Relaxed structures: Mg2Nb

In Mg2Nb, every Mg atom was replaced by Li, Al or Cd. Each began in the structure of Mg2Nb, and the atoms and the lattice relaxed within its symmetry.

Al2Nb (Fddd), unstable to distortion according to a learned potential, relaxed in PBEsol (Quantum ESPRESSO):
{"group": "Fddd", "origin": 2, "cell": {"a": 5.505, "b": 9.28, "c": 15.796}, "sites": [["Al", "16f", 0.125, 0.3631, 0.125], ["Al", "16g", 0.125, 0.125, 0.0246], ["Nb", "16g", 0.125, 0.125, 0.5343]]}

Cd2Nb (Fddd), held on the lattice of Mg2Nb, relaxed in PBEsol (Quantum ESPRESSO):
{"group": "Fddd", "origin": 2, "cell": {"a": 5.35, "b": 8.766, "c": 21.723}, "sites": [["Cd", "16f", 0.125, 0.293, 0.625], ["Cd", "16g", 0.125, 0.125, 0.0581], ["Nb", "16g", 0.125, 0.125, 0.4993]]}
